Relaxed structures: Cu4Sn3Bi

In Cu4Sn3Bi, a fraction x of the Sn atoms was replaced by In. Every composition used one cell of 8 atoms with 3 of these sites, and the atoms and the lattice relaxed.

Cu4Sn3Bi (Pmm2), relaxed in PBEsol (our DFT code):
{"group": "Pmm2", "cell": {"a": 4.185, "b": 5.022, "c": 7.229}, "sites": [["Bi", "1b", 0, 0.5, 0.6667], ["Cu", "2g", 0, 0.2484, 0.0063], ["Cu", "2h", 0.5, 0.2458, 0.4934], ["Sn", "1a", 0, 0, 0.3323], ["Sn", "1c", 0.5, 0, 0.8367], ["Sn", "1d", 0.5, 0.5, 0.1649]]}

Cu4Sn3Bi (Pmm2), relaxed in SG4 (VASP):
{"group": "Pmm2", "cell": {"a": 4.186, "b": 5.019, "c": 7.214}, "sites": [["Bi", "1b", 0, 0.5, 0.6664], ["Cu", "2g", 0, 0.2484, 0.0061], ["Cu", "2h", 0.5, 0.2459, 0.4936], ["Sn", "1a", 0, 0, 0.3326], ["Sn", "1c", 0.5, 0, 0.8369], ["Sn", "1d", 0.5, 0.5, 0.1645]]}

Cu4Sn3Bi (Pmm2), relaxed in HSE06 (our DFT code):
{"group": "Pmm2", "cell": {"a": 4.213, "b": 5.084, "c": 7.35}, "sites": [["Bi", "1b", 0, 0.5, 0.6675], ["Cu", "2g", 0, 0.2489, 0.0057], ["Cu", "2h", 0.5, 0.2461, 0.4941], ["Sn", "1a", 0, 0, 0.3305], ["Sn", "1c", 0.5, 0, 0.8356], ["Sn", "1d", 0.5, 0.5, 0.1669]]}

Cu4Sn3Bi (Pmm2), relaxed in vdW-DF-cx (SIESTA):
{"group": "Pmm2", "cell": {"a": 4.233, "b": 5.049, "c": 7.328}, "sites": [["Bi", "1b", 0, 0.5, 0.6671], ["Cu", "2g", 0, 0.248, 0.0063], ["Cu", "2h", 0.5, 0.2453, 0.4934], ["Sn", "1a", 0, 0, 0.3323], ["Sn", "1c", 0.5, 0, 0.8354], ["Sn", "1d", 0.5, 0.5, 0.1656]]}

Cu4InSn2Bi (Pmm2), relaxed in PBEsol (our DFT code):
{"group": "Pmm2", "cell": {"a": 4.178, "b": 5.013, "c": 7.198}, "sites": [["Bi", "1b", 0, 0.5, 0.6688], ["Cu", "2g", 0, 0.2483, 0.0082], ["Cu", "2h", 0.5, 0.2468, 0.4914], ["In", "1c", 0.5, 0, 0.8361], ["Sn", "1a", 0, 0, 0.3333], ["Sn", "1d", 0.5, 0.5, 0.1624]]}

Cu4InSn2Bi (Pmm2), relaxed in SG4 (VASP):
{"group": "Pmm2", "cell": {"a": 4.177, "b": 5.011, "c": 7.191}, "sites": [["Bi", "1b", 0, 0.5, 0.6687], ["Cu", "2g", 0, 0.2484, 0.0082], ["Cu", "2h", 0.5, 0.247, 0.4915], ["In", "1c", 0.5, 0, 0.8361], ["Sn", "1a", 0, 0, 0.3335], ["Sn", "1d", 0.5, 0.5, 0.1622]]}

Cu4InSn2Bi (Pmm2), relaxed in HSE06 (our DFT code):
{"group": "Pmm2", "cell": {"a": 4.224, "b": 5.088, "c": 7.274}, "sites": [["Bi", "1b", 0, 0.5, 0.6675], ["Cu", "2g", 0, 0.2492, 0.0081], ["Cu", "2h", 0.5, 0.2474, 0.4916], ["In", "1c", 0.5, 0, 0.8376], ["Sn", "1a", 0, 0, 0.3333], ["Sn", "1d", 0.5, 0.5, 0.1622]]}

Cu4InSn2Bi (Pmm2), relaxed in vdW-DF-cx (SIESTA):
{"group": "Pmm2", "cell": {"a": 4.224, "b": 5.046, "c": 7.294}, "sites": [["Bi", "1b", 0, 0.5, 0.6688], ["Cu", "2g", 0, 0.2474, 0.0076], ["Cu", "2h", 0.5, 0.2461, 0.4921], ["In", "1c", 0.5, 0, 0.8351], ["Sn", "1a", 0, 0, 0.3334], ["Sn", "1d", 0.5, 0.5, 0.1633]]}

Cu4In2SnBi (Pmm2), relaxed in PBEsol (our DFT code):
{"group": "Pmm2", "cell": {"a": 4.137, "b": 5.021, "c": 7.216}, "sites": [["Bi", "1b", 0, 0.5, 0.6678], ["Cu", "2g", 0, 0.2498, 0.0055], ["Cu", "2h", 0.5, 0.2459, 0.4941], ["In", "1a", 0, 0, 0.3298], ["In", "1c", 0.5, 0, 0.836], ["Sn", "1d", 0.5, 0.5, 0.1672]]}

Cu4In2SnBi (Pmm2), relaxed in SG4 (VASP):
{"group": "Pmm2", "cell": {"a": 4.136, "b": 5.021, "c": 7.216}, "sites": [["Bi", "1b", 0, 0.5, 0.668], ["Cu", "2g", 0, 0.2499, 0.0053], ["Cu", "2h", 0.5, 0.2462, 0.4944], ["In", "1a", 0, 0, 0.3297], ["In", "1c", 0.5, 0, 0.8358], ["Sn", "1d", 0.5, 0.5, 0.1672]]}

Cu4In3Bi (Pmm2), relaxed in PBEsol (our DFT code):
{"group": "Pmm2", "cell": {"a": 4.134, "b": 4.982, "c": 7.293}, "sites": [["Bi", "1b", 0, 0.5, 0.6679], ["Cu", "2g", 0, 0.2494, 0.0032], ["Cu", "2h", 0.5, 0.2447, 0.4969], ["In", "1a", 0, 0, 0.3269], ["In", "1c", 0.5, 0, 0.8344], ["In", "1d", 0.5, 0.5, 0.1706]]}

Cu4In3Bi (Pmm2), relaxed in SG4 (VASP):
{"group": "Pmm2", "cell": {"a": 4.129, "b": 4.985, "c": 7.298}, "sites": [["Bi", "1b", 0, 0.5, 0.6682], ["Cu", "2g", 0, 0.2495, 0.0029], ["Cu", "2h", 0.5, 0.245, 0.4972], ["In", "1a", 0, 0, 0.3268], ["In", "1c", 0.5, 0, 0.834], ["In", "1d", 0.5, 0.5, 0.1708]]}

Cu4In3Bi (Pmm2), relaxed in HSE06 (our DFT code):
{"group": "Pmm2", "cell": {"a": 4.191, "b": 5.09, "c": 7.348}, "sites": [["Bi", "1b", 0, 0.5, 0.666], ["Cu", "2g", 0, 0.2503, 0.002], ["Cu", "2h", 0.5, 0.245, 0.4984], ["In", "1a", 0, 0, 0.3279], ["In", "1c", 0.5, 0, 0.8352], ["In", "1d", 0.5, 0.5, 0.1701]]}
